Crystal record: TiCuB (Cmcm)

This crystal was derived from TiAuB (P-3m1) by replacing Au by Cu, then relaxing it anew from a structure of space group Cmcm.

How was it computed?
r2SCAN: meta-GGA DFT (VASP), gave the structure
RPA@r2SCAN: random-phase approximation (VASP), at the r2SCAN geometry
PET-OMat-S: machine-learned potential, relaxed for itself

Computing times, on virtual CPUs of a shared Intel Xeon server
Method | k-points | One run
r2SCAN (VASP) | 12×11×11 | 2.7 min on 8 CPUs
LAK (VASP) | 12×11×11 | 6.8 min on 4 CPUs
r2SCAN-L (VASP) | 12×11×11 | 2.1 min on 8 CPUs
RPA@r2SCAN (VASP) | n/a | 83 min on 16 CPUs
PET-OMat-S | n/a | under 1 s on 1 CPU
One run is the wall time to compute the 6-atom cell from scratch, at fixed geometry with those k-points, plus any analysis of its bands, orbitals and charges, which differs between methods. The RPA's time for a cell covers about twenty starts of its program, on the primitive cell and several k-meshes, which count as one run.

The RPA's numerical error is about 5 meV per atom in a crystal with a clear gap and 15 in one without, or at times three times that, so it doesn't resolve smaller differences. The density of states is a broadened average over interpolated bands, and can be 20% or more from the value at the Fermi level itself.

What does the calculation predict?
Method | Formation energy (eV/atom) | Volume per atom (Å³) | Bulk modulus (GPa) | Density of states at E_F (states/eV per atom)
r2SCAN | −0.630 | 10.83 | n/a | 0.34
RPA@r2SCAN | −0.591 | n/a | n/a | n/a
PET-OMat-S | −0.600 | 10.97 | 179 | n/a

It has no band gap in r2SCAN, and the states at the Fermi level are mainly Ti d.

What is known of its stability?
At 0 K, PET-OMat-S finds no imaginary vibration in a supercell of 24 atoms. In RPA@r2SCAN (VASP), at the r2SCAN geometry, another structure, of space group P-3m1, lies 164 meV/atom higher.

Where are the atoms?
The crystal is orthorhombic (Cmcm). Its primitive cell in POSCAR format:
TiCuB
1.0
0 0 -3.0091
-3.2578 0 0
-1.6289 6.6293 0
B Ti Cu
2 2 2
Direct
0.75 0.5339 0.9321
0.25 0.4661 0.0679
0.75 0.9078 0.1844
0.25 0.0922 0.8156
0.75 0.7049 0.5902
0.25 0.2951 0.4098